Relaxed structures: SnTe

The amount of Se in SnTe was varied, by putting it in place of one Te atom in cells of 32, 16 and 8 atoms. In each cell the atoms and the lattice relaxed.

SnTe (Pnma), relaxed in LDA (CP2K):
{"group": "Pnma", "cell": {"a": 12.019, "b": 4.386, "c": 4.613}, "sites": [["Sn", "4c", 0.1177, 0.25, 0.0875], ["Te", "4c", 0.1397, 0.75, 0.5184]]}

Se substituting for Te in SnTe (Pnma), 6.25% Se, relaxed in r2SCAN+rVV10 (our DFT code):
32
Lattice="-0.0087 0 -9.5644 -0.0043 -8.7811 -4.7822 -12.1783 0 -0.0118" pbc="T T T"
Sn -4.684 -7.684 -12.402
Te -1.76 -7.684 -12.018
Te -10.428 -5.505 -11.96
Sn -7.516 -5.49 -11.505
Sn -1.438 -5.492 -10.032
Sn -1.446 -1.097 -10.026
Te -4.365 -5.491 -9.618
Te -4.379 -1.095 -9.611
Te -7.854 -7.684 -9.52
Te -7.823 -3.3 -9.522
Sn -10.778 -7.684 -9.098
Sn -10.737 -3.297 -9.124
Sn -4.682 -7.684 -7.635
Sn -4.674 -3.295 -7.629
Te -1.757 -7.684 -7.229
Te -1.747 -3.292 -7.23
Te -10.424 -1.081 -7.178
Te -10.457 -5.488 -7.114
Sn -7.512 -1.096 -6.723
Sn -7.533 -5.6 -6.626
Sn -1.434 -1.093 -5.25
Sn -1.442 -5.489 -5.244
Se -7.893 -7.684 -4.803
Te -4.375 -5.491 -4.829
Te -4.361 -1.095 -4.836
Te -7.818 -3.286 -4.739
Sn -10.617 -7.684 -4.425
Sn -10.733 -3.289 -4.342
Sn -4.669 -3.291 -2.846
Te -1.743 -3.294 -2.448
Te -10.453 -1.097 -2.332
Sn -7.529 -0.986 -1.844

Se substituting for Te in SnTe (Pnma), 6.25% Se, relaxed in rVV10 (our DFT code):
32
Lattice="-0.0122 0 -9.5516 -0.0061 -9.0474 -4.7758 -12.5022 0 -0.016" pbc="T T T"
Sn -4.776 -7.916 -12.417
Te -1.78 -7.916 -12.082
Te -10.755 -5.662 -11.861
Sn -7.77 -5.666 -11.486
Sn -1.529 -5.659 -10.041
Sn -1.539 -1.131 -10.036
Te -4.522 -5.656 -9.679
Te -4.546 -1.13 -9.68
Te -8.016 -7.916 -9.439
Te -7.988 -3.415 -9.439
Sn -11.009 -7.916 -9.083
Sn -10.973 -3.404 -9.098
Sn -4.753 -7.916 -7.641
Sn -4.748 -3.395 -7.637
Te -1.762 -7.916 -7.298
Te -1.751 -3.391 -7.3
Te -10.749 -1.124 -7.085
Te -10.782 -5.659 -7.038
Sn -7.764 -1.119 -6.71
Sn -7.786 -5.764 -6.588
Sn -1.533 -5.655 -5.26
Sn -1.523 -1.127 -5.265
Te -4.54 -5.656 -4.904
Te -4.516 -1.129 -4.903
Se -8.068 -7.916 -4.702
Te -7.982 -3.371 -4.664
Sn -10.86 -7.916 -4.375
Sn -10.967 -3.382 -4.322
Sn -4.742 -3.39 -2.861
Te -1.745 -3.395 -2.525
Te -10.776 -1.127 -2.262
Sn -7.78 -1.022 -1.813

Se substituting for Te in SnTe (Pnma), 6.25% Se, relaxed in LDA (CP2K):
32
Lattice="-0.0059 0 -9.2692 -0.0029 -8.6921 -4.6346 -11.9622 0 -0.0081" pbc="T T T"
Sn -4.637 -7.606 -12.004
Te -1.711 -7.606 -11.688
Te -10.271 -5.445 -11.548
Sn -7.357 -5.447 -11.182
Sn -1.381 -5.439 -9.702
Sn -1.375 -1.085 -9.699
Te -4.308 -5.437 -9.356
Te -4.318 -1.087 -9.352
Te -7.692 -7.606 -9.191
Te -7.66 -3.283 -9.188
Sn -10.573 -3.267 -8.867
Sn -10.616 -7.606 -8.844
Sn -4.631 -7.606 -7.373
Sn -4.619 -3.264 -7.369
Te -1.706 -7.606 -7.045
Te -1.692 -3.259 -7.046
Te -10.297 -5.434 -6.857
Te -10.268 -1.074 -6.914
Sn -7.354 -1.073 -6.548
Sn -7.367 -5.538 -6.421
Sn -1.372 -5.434 -5.065
Sn -1.378 -1.08 -5.067
Te -4.315 -5.432 -4.717
Te -4.305 -1.082 -4.722
Se -7.709 -7.606 -4.589
Te -7.657 -3.237 -4.553
Sn -10.433 -7.606 -4.298
Sn -10.57 -3.252 -4.232
Sn -4.616 -3.255 -2.734
Te -1.689 -3.26 -2.411
Te -10.295 -1.085 -2.223
Sn -7.364 -0.981 -1.786

Se substituting for Te in SnTe (Pnma), 12.5% Se, relaxed in r2SCAN+rVV10 (our DFT code):
16
Lattice="0.0074 4.3841 4.7637 0.0074 -4.3841 4.7637 12.1287 0 0.0201" pbc="T T T"
Sn 7.443 1.096 1.967
Te 10.361 1.096 2.335
Te 1.748 -1.07 2.412
Sn 4.655 -1.199 2.928
Sn 10.706 -1.087 4.325
Sn 10.706 3.279 4.325
Se 4.311 -3.288 4.74
Te 7.778 -1.1 4.735
Te 7.778 3.292 4.735
Te 4.332 1.096 4.842
Sn 1.602 -3.288 5.128
Sn 1.418 1.096 5.218
Sn 7.485 1.096 6.716
Te 10.407 1.096 7.107
Te 1.755 -1.122 7.176
Sn 4.662 -0.993 7.692

Se substituting for Te in SnTe (Pnma), 12.5% Se, relaxed in rVV10 (our DFT code):
16
Lattice="0.0099 4.5187 4.7661 0.0099 -4.5187 4.7661 12.4433 0 0.0261" pbc="T T T"
Sn 7.678 1.13 1.949
Te 10.666 1.13 2.263
Te 1.749 -1.112 2.489
Sn 4.73 -1.247 2.954
Sn 10.941 -1.122 4.305
Sn 10.941 3.381 4.305
Te 7.944 -1.132 4.669
Te 7.944 3.392 4.669
Se 4.464 -3.389 4.835
Te 4.493 1.13 4.903
Sn 1.688 -3.389 5.173
Sn 1.512 1.13 5.233
Sn 7.736 1.13 6.701
Te 10.722 1.13 7.041
Te 1.759 -1.147 7.255
Sn 4.74 -1.012 7.72

Se substituting for Te in SnTe (Pnma), 12.5% Se, relaxed in LDA (CP2K):
16
Lattice="0.0048 4.3511 4.6159 0.0048 -4.3511 4.6159 11.9093 0 0.0134" pbc="T T T"
Sn 7.269 1.088 1.926
Te 10.185 1.088 2.212
Te 1.677 -1.065 2.37
Sn 4.583 -1.197 2.815
Sn 10.537 -1.073 4.207
Sn 10.537 3.248 4.207
Te 7.612 -1.088 4.549
Te 7.612 3.264 4.549
Se 4.278 -3.263 4.64
Te 4.272 1.088 4.723
Sn 1.58 -3.263 4.942
Sn 1.366 1.088 5.024
Sn 7.333 1.088 6.528
Te 10.241 1.088 6.851
Te 1.682 -1.111 6.986
Sn 4.588 -0.978 7.431

Se substituting for Te in SnTe (Pnma), 25% Se, relaxed in r2SCAN+rVV10 (our DFT code):
8
Lattice="0 4.3411 0 0.017 0 4.7575 12.0261 0 0.0459" pbc="T T T"
Se 4.268 1.085 0.027
Sn 1.564 1.085 0.378
Sn 7.348 1.085 1.977
Te 10.271 1.085 2.332
Te 1.746 3.256 2.404
Sn 4.645 3.256 3.034
Sn 10.638 3.256 4.319
Te 7.693 3.256 4.743

Se substituting for Te in SnTe (Pnma), 25% Se, relaxed in rVV10 (our DFT code):
8
Lattice="0 4.4689 0 0.0218 0 4.7667 12.3328 0 0.0571" pbc="T T T"
Se 4.415 1.117 0.101
Sn 1.645 1.117 0.411
Sn 7.573 1.117 1.966
Te 10.564 1.117 2.274
Te 1.748 3.352 2.481
Sn 4.724 3.352 3.06
Sn 10.881 3.352 4.309
Te 7.868 3.352 4.694

Se substituting for Te in SnTe (Pnma), 25% Se, relaxed in LDA (CP2K):
8
Lattice="0 4.3097 0 0.0117 0 4.6102 11.8102 0 0.0319" pbc="T T T"
Se 4.23 1.077 0.069
Sn 1.538 1.077 0.337
Sn 7.178 1.077 1.926
Te 10.096 1.077 2.211
Te 1.664 3.232 2.359
Sn 4.566 3.232 2.919
Sn 10.48 3.232 4.191
Te 7.535 3.232 4.556
